Relaxed structures: Ta6AgAu3

In Ta6AgAu3, every Au atom was replaced by Cu, Pd or Cd. Each began in the structure of Ta6AgAu3, and the atoms and the lattice relaxed within its symmetry.

Ta6AgAu3 (Amm2), relaxed in r2SCAN+SOC:
{"group": "Amm2", "cell": {"a": 4.766, "b": 4.766, "c": 15.388}, "sites": [["Ag", "2a", 0, 0, 0.2027], ["Au", "2a", 0, 0, 0.8005], ["Au", "2b", 0.5, 0, 0.2999], ["Au", "2b", 0.5, 0, 0.6985], ["Ta", "2a", 0, 0, 0.0011], ["Ta", "2a", 0, 0, 0.3995], ["Ta", "2a", 0, 0, 0.6007], ["Ta", "2b", 0.5, 0, 0.1011], ["Ta", "2b", 0.5, 0, 0.4993], ["Ta", "2b", 0.5, 0, 0.8968]]}

Ta6AgAu3 (Amm2), relaxed in HSE06:
{"group": "Amm2", "cell": {"a": 4.761, "b": 4.761, "c": 15.475}, "sites": [["Ag", "2a", 0, 0, 0.2025], ["Au", "2a", 0, 0, 0.8005], ["Au", "2b", 0.5, 0, 0.2999], ["Au", "2b", 0.5, 0, 0.6987], ["Ta", "2a", 0, 0, 0.001], ["Ta", "2a", 0, 0, 0.4001], ["Ta", "2a", 0, 0, 0.6], ["Ta", "2b", 0.5, 0, 0.1005], ["Ta", "2b", 0.5, 0, 0.4993], ["Ta", "2b", 0.5, 0, 0.8975]]}

Ta6Cu3Ag (Amm2), relaxed in PBEsol:
{"group": "Amm2", "cell": {"a": 4.631, "b": 4.632, "c": 14.722}, "sites": [["Ag", "2a", 0, 0, 0.2098], ["Cu", "2a", 0, 0, 0.7951], ["Cu", "2b", 0.5, 0, 0.2953], ["Cu", "2b", 0.5, 0, 0.7067], ["Ta", "2a", 0, 0, 0.3946], ["Ta", "2a", 0, 0, 0.6049], ["Ta", "2a", 0, 0, 0.998], ["Ta", "2b", 0.5, 0, 0.1051], ["Ta", "2b", 0.5, 0, 0.4997], ["Ta", "2b", 0.5, 0, 0.8908]]}

Ta6Cu3Ag (Amm2), relaxed in HSE06:
{"group": "Amm2", "cell": {"a": 4.664, "b": 4.663, "c": 14.907}, "sites": [["Ag", "2a", 0, 0, 0.7902], ["Cu", "2a", 0, 0, 0.2048], ["Cu", "2b", 0.5, 0, 0.2933], ["Cu", "2b", 0.5, 0, 0.7046], ["Ta", "2a", 0, 0, 0.0019], ["Ta", "2a", 0, 0, 0.3959], ["Ta", "2a", 0, 0, 0.6052], ["Ta", "2b", 0.5, 0, 0.1082], ["Ta", "2b", 0.5, 0, 0.5003], ["Ta", "2b", 0.5, 0, 0.8955]]}

Ta6AgPd3 (Amm2), relaxed in PBEsol (doubtful: two programs disagree under PBEsol):
{"group": "Amm2", "cell": {"a": 4.646, "b": 4.647, "c": 15.346}, "sites": [["Ag", "2a", 0, 0, 0.2049], ["Pd", "2a", 0, 0, 0.8022], ["Pd", "2b", 0.5, 0, 0.3009], ["Pd", "2b", 0.5, 0, 0.6969], ["Ta", "2a", 0, 0, 0.0012], ["Ta", "2a", 0, 0, 0.3952], ["Ta", "2a", 0, 0, 0.6035], ["Ta", "2b", 0.5, 0, 0.1038], ["Ta", "2b", 0.5, 0, 0.4989], ["Ta", "2b", 0.5, 0, 0.8924]]}

Ta6AgPd3 (Amm2), relaxed in HSE06:
{"group": "Amm2", "cell": {"a": 4.657, "b": 4.655, "c": 15.592}, "sites": [["Ag", "2a", 0, 0, 0.7947], ["Pd", "2a", 0, 0, 0.1967], ["Pd", "2b", 0.5, 0, 0.3044], ["Pd", "2b", 0.5, 0, 0.6982], ["Ta", "2a", 0, 0, 0.3966], ["Ta", "2a", 0, 0, 0.6051], ["Ta", "2a", 0, 0, 0.9982], ["Ta", "2b", 0.5, 0, 0.1082], ["Ta", "2b", 0.5, 0, 0.5019], ["Ta", "2b", 0.5, 0, 0.896]]}

Ta6Cd3Ag (Amm2), relaxed in PBEsol:
{"group": "Amm2", "cell": {"a": 4.74, "b": 4.741, "c": 16.241}, "sites": [["Ag", "2a", 0, 0, 0.1985], ["Cd", "2a", 0, 0, 0.7986], ["Cd", "2b", 0.5, 0, 0.2987], ["Cd", "2b", 0.5, 0, 0.7004], ["Ta", "2a", 0, 0, 0.0002], ["Ta", "2a", 0, 0, 0.4117], ["Ta", "2a", 0, 0, 0.5897], ["Ta", "2b", 0.5, 0, 0.0896], ["Ta", "2b", 0.5, 0, 0.5007], ["Ta", "2b", 0.5, 0, 0.912]]}

Ta6Cd3Ag (Amm2), relaxed in r2SCAN+SOC:
{"group": "Amm2", "cell": {"a": 4.771, "b": 4.771, "c": 16.384}, "sites": [["Ag", "2a", 0, 0, 0.1984], ["Cd", "2a", 0, 0, 0.7988], ["Cd", "2b", 0.5, 0, 0.2989], ["Cd", "2b", 0.5, 0, 0.7003], ["Ta", "2a", 0, 0, 0.0001], ["Ta", "2a", 0, 0, 0.4122], ["Ta", "2a", 0, 0, 0.5892], ["Ta", "2b", 0.5, 0, 0.0891], ["Ta", "2b", 0.5, 0, 0.5007], ["Ta", "2b", 0.5, 0, 0.9123]]}

Ta6Cd3Ag (Amm2), relaxed in HSE06:
{"group": "Amm2", "cell": {"a": 4.776, "b": 4.777, "c": 16.509}, "sites": [["Ag", "2a", 0, 0, 0.198], ["Cd", "2a", 0, 0, 0.7993], ["Cd", "2b", 0.5, 0, 0.2993], ["Cd", "2b", 0.5, 0, 0.7], ["Ta", "2a", 0, 0, 0.0001], ["Ta", "2a", 0, 0, 0.4136], ["Ta", "2a", 0, 0, 0.5877], ["Ta", "2b", 0.5, 0, 0.0876], ["Ta", "2b", 0.5, 0, 0.5006], ["Ta", "2b", 0.5, 0, 0.9136]]}

Ta6AgPd3 (Amm2), held on the lattice of Ta6AgAu3, relaxed in r2SCAN:
{"group": "Amm2", "cell": {"a": 4.772, "b": 4.772, "c": 15.4}, "sites": [["Ag", "2a", 0, 0, 0.7949], ["Pd", "2a", 0, 0, 0.197], ["Pd", "2b", 0.5, 0, 0.3038], ["Pd", "2b", 0.5, 0, 0.6985], ["Ta", "2a", 0, 0, 0.3967], ["Ta", "2a", 0, 0, 0.6048], ["Ta", "2a", 0, 0, 0.9983], ["Ta", "2b", 0.5, 0, 0.1083], ["Ta", "2b", 0.5, 0, 0.5014], ["Ta", "2b", 0.5, 0, 0.8963]]}

Ta6AgPd3 (Amm2), held on the lattice of Ta6AgAu3, relaxed in PBEsol:
{"group": "Amm2", "cell": {"a": 4.752, "b": 4.751, "c": 15.238}, "sites": [["Ag", "2a", 0, 0, 0.7951], ["Pd", "2a", 0, 0, 0.1976], ["Pd", "2b", 0.5, 0, 0.303], ["Pd", "2b", 0.5, 0, 0.699], ["Ta", "2a", 0, 0, 0.3966], ["Ta", "2a", 0, 0, 0.6048], ["Ta", "2a", 0, 0, 0.9985], ["Ta", "2b", 0.5, 0, 0.1082], ["Ta", "2b", 0.5, 0, 0.5011], ["Ta", "2b", 0.5, 0, 0.8962]]}

Ta6AgPd3 (Amm2), held on the lattice of Ta6AgAu3, relaxed in HSE06:
{"group": "Amm2", "cell": {"a": 4.761, "b": 4.761, "c": 15.475}, "sites": [["Ag", "2a", 0, 0, 0.7947], ["Pd", "2a", 0, 0, 0.1966], ["Pd", "2b", 0.5, 0, 0.3043], ["Pd", "2b", 0.5, 0, 0.6982], ["Ta", "2a", 0, 0, 0.3967], ["Ta", "2a", 0, 0, 0.605], ["Ta", "2a", 0, 0, 0.9978], ["Ta", "2b", 0.5, 0, 0.1087], ["Ta", "2b", 0.5, 0, 0.502], ["Ta", "2b", 0.5, 0, 0.896]]}
